Relaxed structures: ZrNb4VN6

In ZrNb4VN6, every Nb atom was replaced by Ti or Mo. Each began in the structure of ZrNb4VN6, and the atoms and the lattice relaxed within its symmetry.

ZrNb4VN6 (R3), relaxed in vdW-DF2 (VASP):
{"group": "R3", "cell": {"a": 5.27, "c": 16.944}, "sites": [["N", "9b", 0.0024, 0.3409, 0.833], ["N", "9b", 0.0025, 0.3415, 0.0003], ["Nb", "3a", 0, 0, 0.5833], ["Nb", "9b", 0.0002, 0.6659, 0.75], ["V", "3a", 0, 0, 0.2499], ["Zr", "3a", 0, 0, 0.9167]]}

ZrNb4VN6 (R3), relaxed in r2SCAN+SOC (our DFT code):
{"group": "R3", "cell": {"a": 5.154, "c": 16.507}, "sites": [["N", "9b", 0.0031, 0.342, 0.8331], ["N", "9b", 0.0034, 0.3427, 0.0002], ["Nb", "3a", 0, 0, 0.5833], ["Nb", "9b", 0.0003, 0.6674, 0.0834], ["V", "3a", 0, 0, 0.2499], ["Zr", "3a", 0, 0, 0.9167]]}

ZrNb4VN6 (R3), relaxed in HSE06 (our DFT code):
{"group": "R3", "cell": {"a": 5.124, "c": 16.387}, "sites": [["N", "9b", 0.0076, 0.3354, 0.5004], ["N", "9b", 0.0084, 0.3357, 0.333], ["Nb", "3a", 0, 0, 0.4167], ["Nb", "9b", 0.0009, 0.6672, 0.5833], ["V", "3a", 0, 0, 0.7501], ["Zr", "3a", 0, 0, 0.0833]]}

ZrNb4VN6 (R3), relaxed in HISS (our DFT code):
{"group": "R3", "cell": {"a": 5.112, "c": 16.358}, "sites": [["N", "9b", 0.0005, 0.3393, 0.8329], ["N", "9b", 0.0007, 0.3401, 0.0005], ["Nb", "3a", 0, 0, 0.5833], ["Nb", "9b", 0.0002, 0.6657, 0.75], ["V", "3a", 0, 0, 0.2499], ["Zr", "3a", 0, 0, 0.9167]]}

ZrTi4VN6 (R3), relaxed in PBEsol (our DFT code):
{"group": "R3", "cell": {"a": 5.079, "c": 15.425}, "sites": [["N", "9b", 0.0135, 0.3371, 0.501], ["N", "9b", 0.0135, 0.3371, 0.3323], ["Ti", "3a", 0, 0, 0.4163], ["Ti", "9b", 0.0007, 0.6673, 0.5833], ["V", "3a", 0, 0, 0.7501], ["Zr", "3a", 0, 0, 0.0835]]}

ZrTi4VN6 (R3), relaxed in r2SCAN+SOC (our DFT code):
{"group": "R3", "cell": {"a": 5.108, "c": 15.563}, "sites": [["N", "9b", 0.0028, 0.3456, 0.0012], ["N", "9b", 0.0028, 0.3455, 0.8321], ["Ti", "3a", 0, 0, 0.5841], ["Ti", "9b", 0.0021, 0.6682, 0.0833], ["V", "3a", 0, 0, 0.2497], ["Zr", "3a", 0, 0, 0.9164]]}

ZrTi4VN6 (R3), relaxed in HSE06 (our DFT code):
{"group": "R3", "cell": {"a": 5.082, "c": 15.453}, "sites": [["N", "9b", 0.0018, 0.3447, 0.8319], ["N", "9b", 0.002, 0.3448, 0.0014], ["Ti", "3a", 0, 0, 0.5849], ["Ti", "9b", 0.0044, 0.6696, 0.0833], ["V", "3a", 0, 0, 0.2496], ["Zr", "3a", 0, 0, 0.916]]}

ZrTi4VN6 (R3), relaxed in HISS (our DFT code):
{"group": "R3", "cell": {"a": 5.066, "c": 15.455}, "sites": [["N", "9b", 0.0001, 0.3423, 0.8317], ["N", "9b", 0.0006, 0.3431, 0.0016], ["Ti", "3a", 0, 0, 0.5865], ["Ti", "9b", 0.0094, 0.67, 0.083], ["V", "3a", 0, 0, 0.2487], ["Zr", "3a", 0, 0, 0.9161]]}

ZrMo4VN6 (R3), relaxed in PBEsol (our DFT code):
{"group": "R3", "cell": {"a": 5.032, "c": 16.206}, "sites": [["Mo", "3a", 0, 0, 0.5831], ["Mo", "9b", 0.0012, 0.6674, 0.75], ["N", "9b", 0.0038, 0.3468, 0.0011], ["N", "9b", 0.0056, 0.3473, 0.8323], ["V", "3a", 0, 0, 0.2501], ["Zr", "3a", 0, 0, 0.9167]]}

ZrMo4VN6 (R3), relaxed in vdW-DF2 (VASP):
{"group": "R3", "cell": {"a": 5.176, "c": 16.925}, "sites": [["Mo", "3a", 0, 0, 0.5832], ["Mo", "9b", 0.0007, 0.6667, 0.75], ["N", "9b", 0.0029, 0.3447, 0.0013], ["N", "9b", 0.0049, 0.3454, 0.832], ["V", "3a", 0, 0, 0.2501], ["Zr", "3a", 0, 0, 0.9167]]}

ZrMo4VN6 (R3), relaxed in r2SCAN+SOC (our DFT code):
{"group": "R3", "cell": {"a": 5.047, "c": 16.44}, "sites": [["Mo", "3a", 0, 0, 0.5832], ["Mo", "9b", 0.0011, 0.6673, 0.75], ["N", "9b", 0.0032, 0.3459, 0.0013], ["N", "9b", 0.0048, 0.3464, 0.832], ["V", "3a", 0, 0, 0.2501], ["Zr", "3a", 0, 0, 0.9167]]}

ZrMo4VN6 (R3), relaxed in HSE06 (our DFT code):
{"group": "R3", "cell": {"a": 5.01, "c": 16.314}, "sites": [["Mo", "3a", 0, 0, 0.5832], ["Mo", "9b", 0.0013, 0.6678, 0.75], ["N", "9b", 0.0032, 0.3463, 0.0014], ["N", "9b", 0.0043, 0.3466, 0.8319], ["V", "3a", 0, 0, 0.2501], ["Zr", "3a", 0, 0, 0.9167]]}

ZrMo4VN6 (R3), relaxed in HISS (our DFT code):
{"group": "R3", "cell": {"a": 4.988, "c": 16.329}, "sites": [["Mo", "3a", 0, 0, 0.5833], ["Mo", "9b", 0.002, 0.6686, 0.7501], ["N", "9b", 0.0018, 0.3449, 0.8315], ["N", "9b", 0.0025, 0.3452, 0.0017], ["V", "3a", 0, 0, 0.2502], ["Zr", "3a", 0, 0, 0.9166]]}

ZrMo4VN6 (R3), held on the lattice of ZrNb4VN6, relaxed in r2SCAN (our DFT code):
{"group": "R3", "cell": {"a": 5.154, "c": 16.507}, "sites": [["Mo", "3a", 0, 0, 0.5832], ["Mo", "9b", 0.0007, 0.6667, 0.75], ["N", "9b", 0.0022, 0.3454, 0.0014], ["N", "9b", 0.0046, 0.3462, 0.8319], ["V", "3a", 0, 0, 0.2501], ["Zr", "3a", 0, 0, 0.9167]]}

ZrMo4VN6 (R3), held on the lattice of ZrNb4VN6, relaxed in PBEsol (our DFT code):
{"group": "R3", "cell": {"a": 5.129, "c": 16.318}, "sites": [["Mo", "3a", 0, 0, 0.4169], ["Mo", "9b", 0.0003, 0.6675, 0.9167], ["N", "9b", 0.0131, 0.3361, 0.3321], ["N", "9b", 0.014, 0.3387, 0.5012], ["V", "3a", 0, 0, 0.7499], ["Zr", "3a", 0, 0, 0.0833]]}

ZrMo4VN6 (R3), held on the lattice of ZrNb4VN6, relaxed in r2SCAN+SOC (our DFT code):
{"group": "R3", "cell": {"a": 5.154, "c": 16.507}, "sites": [["Mo", "3a", 0, 0, 0.5832], ["Mo", "9b", 0.0007, 0.6668, 0.75], ["N", "9b", 0.0023, 0.3454, 0.0014], ["N", "9b", 0.0046, 0.3462, 0.8319], ["V", "3a", 0, 0, 0.2501], ["Zr", "3a", 0, 0, 0.9167]]}

ZrMo4VN6 (R3), held on the lattice of ZrNb4VN6, relaxed in HSE06 (our DFT code):
{"group": "R3", "cell": {"a": 5.124, "c": 16.384}, "sites": [["Mo", "3a", 0, 0, 0.5832], ["Mo", "9b", 0.0008, 0.6673, 0.75], ["N", "9b", 0.0017, 0.3457, 0.0015], ["N", "9b", 0.0039, 0.3466, 0.8318], ["V", "3a", 0, 0, 0.2502], ["Zr", "3a", 0, 0, 0.9167]]}

ZrMo4VN6 (R3), held on the lattice of ZrNb4VN6, relaxed in HISS (our DFT code):
{"group": "R3", "cell": {"a": 5.112, "c": 16.361}, "sites": [["Mo", "3a", 0, 0, 0.4167], ["Mo", "9b", 0.0011, 0.6676, 0.9166], ["N", "9b", 0, 0.3428, 0.9979], ["N", "9b", 0.0098, 0.3338, 0.5023], ["V", "3a", 0, 0, 0.7496], ["Zr", "3a", 0, 0, 0.0834]]}
